Relaxed structures: PuPt2Si2

Films of PuPt2Si2 with (100) faces were cut to different thicknesses. Each has the bulk's composition, and bare surfaces. Indices refer to the conventional cell of the ordered crystal (P4/nmm). The in-plane lattice was held at the bulk's, and all atoms relaxed.

PuPt2Si2 (P4/nmm), spin-polarized, not the ground state, relaxed in PBEsol:
{"group": "P4/nmm", "origin": 2, "cell": {"a": 4.179, "c": 9.782}, "sites": [["Pt", "2a", 0.25, 0.75, 0], ["Pt", "2c", 0.25, 0.25, 0.6231], ["Pu", "2c", 0.25, 0.25, 0.2561], ["Si", "2b", 0.25, 0.75, 0.5], ["Si", "2c", 0.25, 0.25, 0.8661]]}

The (100) surface of PuPt2Si2 (P4/nmm), 4.2 Å film, spin-polarized, not the ground state, relaxed in PBEsol:
10
Lattice="4.1791 0 0 0 9.7816 0 0 0 15.0894" pbc="T T F"
Si 2.09 1.206 6.318
Si 0 4.916 6.409
Pt 2.09 3.658 6.55
Pt 0 0.139 6.652
Pu 2.09 7.309 6.734
Pu 0 2.472 8.355
Pt 2.09 9.642 8.437
Pt 0 6.123 8.539
Si 2.09 4.866 8.681
Si 0 8.576 8.772

The (100) surface of PuPt2Si2 (P4/nmm), 6.3 Å film, spin-polarized, not the ground state, relaxed in PBEsol:
15
Lattice="4.1791 0 0 0 9.7816 0 0 0 17.1788" pbc="T T F"
Si 0 4.93 6.375
Si 2.09 1.242 6.489
Pt 2.09 3.693 6.53
Pu 2.09 7.285 6.529
Pt 0 0.119 6.718
Pu 0 2.504 8.589
Si 2.09 4.892 8.589
Pt 0 6.051 8.589
Si 0 8.4 8.589
Pt 2.09 9.686 8.589
Pt 0 0.119 10.461
Pt 2.09 3.693 10.649
Si 2.09 1.242 10.69
Pu 2.09 7.285 10.65
Si 0 4.93 10.804

The (100) surface of PuPt2Si2 (P4/nmm), 8.4 Å film, spin-polarized, not the ground state, relaxed in PBEsol:
20
Lattice="4.1791 0 0 0 9.7816 0 0 0 19.2683" pbc="T T F"
Si 0 4.943 6.356
Si 2.09 1.185 6.462
Pt 2.09 3.67 6.499
Pu 2.09 7.294 6.595
Pt 0 0.082 6.76
Pu 0 2.524 8.468
Si 2.09 4.882 8.565
Pt 0 6.062 8.58
Pt 2.09 9.72 8.641
Si 0 8.41 8.685
Pt 0 0.062 10.627
Si 2.09 1.371 10.583
Pt 2.09 3.72 10.688
Si 0 4.899 10.703
Pu 2.09 7.257 10.801
Pt 2.09 9.699 12.508
Pu 0 2.487 12.674
Pt 0 6.112 12.769
Si 0 8.597 12.806
Si 2.09 4.839 12.913
